Ge4SnTe5 (Immm)

This crystal was derived from Pb4SnTe5 (Immm; itself made from PbTe by substitution) by replacing Pb by Ge.

How was it computed?
The DFT code relaxed the cell in r2SCAN, with the DFT code's soft PAW datasets, plane waves to 500 eV, Gaussian smearing of 0.1 eV. A copy was also relaxed with the hybrid HSE06 and PBEsol.

Computing times, on virtual CPUs of a shared AMD EPYC server
Method | k-points | One run
r2SCAN | 8×8×8 | 1.7 min on 2 CPUs
PBEsol | 8×8×8 | 2.5 min on 1 CPU
r2SCAN+SOC | 8×8×8 | 2 min on 6 CPUs
r2SCAN0+SOC | 4×4×4 | 3.4 min on 16 CPUs
HSE06 | 8×8×8 | 85 s on 16 CPUs
One run is the wall time to compute the 10-atom cell from scratch, at fixed geometry with those k-points, plus any analysis of its bands, orbitals and charges, which differs between methods. Semilocal runs correct the energies, forces and stresses of r2SCAN0+SOC for a coarse k-mesh, and a single run's time leaves them out.

A machine-learned potential finds that this structure, once disturbed, distorts and gains at least 22 meV per atom. Spin-orbit coupling is left out of the properties listed below, though the crystal holds Te.

What does the calculation predict?
Property | Method and value
Band gap (eV) | r2SCAN gives 0.06, HSE06 gives 0.29, PBEsol gives 0.03
Formation energy (eV/atom) | r2SCAN gives −0.039, HSE06 gives −0.064, PBEsol gives −0.120
Volume per atom (Å³) | r2SCAN gives 27.76, HSE06 gives 27.59, PBEsol gives 26.79
Bulk modulus (GPa) | PBEsol gives 53

The r2SCAN gap is so narrow that the bands may be crossed or inverted. r2SCAN0 typically makes a semiconductor's gap 0.7 eV too wide. The hybrid r2SCAN0+SOC in a DFT program disagrees on the band gap, giving 0.56 eV.

What is known of its stability?
The polar vibrations of monochalcogenides of Ge, Sn or Pb are sensitive to the pseudopotential, the basis and, with a narrow gap or none, the k-mesh. Under one functional, two programs can differ on them by tens of cm⁻¹, and even on whether the cell is stable, so a difference between methods needn't come from the functional. At 0 K, r2SCAN finds it unstable, with imaginary vibration at the zone centre (down to 104i cm⁻¹).

Where are the atoms?
The crystal is orthorhombic (Immm). Its primitive cell in extended XYZ format, in Å:
10
Lattice="-4.2737 0 0 0 6.0626 0 2.1369 -3.0313 -10.7139" pbc="T T T"
Sn -2.137 0 0
Te -2.137 3.031 -8.427
Te 0 0 -6.462
Te -2.137 3.031 -4.251
Te 0 0 -2.287
Te -2.137 3.031 0
Ge -2.137 0 -8.529
Ge 0 3.031 -6.393
Ge -2.137 0 -4.321
Ge 0 3.031 -2.184